Relaxed structures: TaWN2

The amount of O in TaWN2 was varied, by putting it in place of one N atom (site 2 of 6) in cells of 24 and 12 atoms. In each cell the atoms and the lattice relaxed.

TaWN2 (Pmm2), relaxed in PBEsol (Quantum ESPRESSO):
{"group": "Pmm2", "cell": {"a": 2.866, "b": 2.886, "c": 15.0}, "sites": [["N", "1a", 0, 0, 0.2225], ["N", "1a", 0, 0, 0.5562], ["N", "1a", 0, 0, 0.8886], ["N", "1b", 0, 0.5, 0.0531], ["N", "1b", 0, 0.5, 0.3912], ["N", "1b", 0, 0.5, 0.7213], ["Ta", "1c", 0.5, 0, 0.3354], ["Ta", "1d", 0.5, 0.5, 0.1651], ["Ta", "1d", 0.5, 0.5, 0.8325], ["W", "1c", 0.5, 0, 0.6653], ["W", "1c", 0.5, 0, 0.9996], ["W", "1d", 0.5, 0.5, 0.5025]]}

O substituting for N (site 2 of 6) in TaWN2 (Pmm2), 8.33% O, relaxed in PBEsol (Quantum ESPRESSO):
24
Lattice="-2.8785 2.8866 0 2.8785 2.8866 0 0 -2.8866 -14.9674" pbc="T T T"
N 0 0 -13.301
N 0 2.887 -13.297
Ta -1.439 1.443 -12.458
Ta 1.439 1.443 -12.458
N -1.44 0 -10.791
N 1.44 0 -10.791
W 0 -1.441 -9.961
W 0 1.441 -9.961
N 0 0 -8.325
N 0 2.887 -8.328
W -1.439 1.443 -7.529
W 1.439 1.443 -7.529
N -1.433 2.887 -5.848
N 1.433 2.887 -5.848
Ta 0 1.422 -5.038
Ta 0 4.352 -5.038
N 0 0 -3.32
O 0 2.887 -3.322
Ta -1.439 1.443 -2.441
Ta 1.439 1.443 -2.441
N -1.415 2.887 -0.808
N 1.415 2.887 -0.808
W 0 1.436 -0.005
W 0 4.337 -0.005

O substituting for N (site 2 of 6) in TaWN2 (Pmm2), 16.7% O, relaxed in PBEsol (Quantum ESPRESSO):
12
Lattice="0 -2.8989 0 -2.8706 0 0 0 0 -15.0169" pbc="T T T"
W 0 -1.449 -15.008
N 0 0 -13.333
Ta -1.435 -1.449 -12.496
N -1.435 0 -10.831
W 0 -1.449 -9.998
N 0 0 -8.361
W -1.435 -1.449 -7.547
N -1.435 0 -5.872
Ta 0 -1.449 -5.085
O 0 0 -3.375
Ta -1.435 -1.449 -2.395
N -1.435 0 -0.808
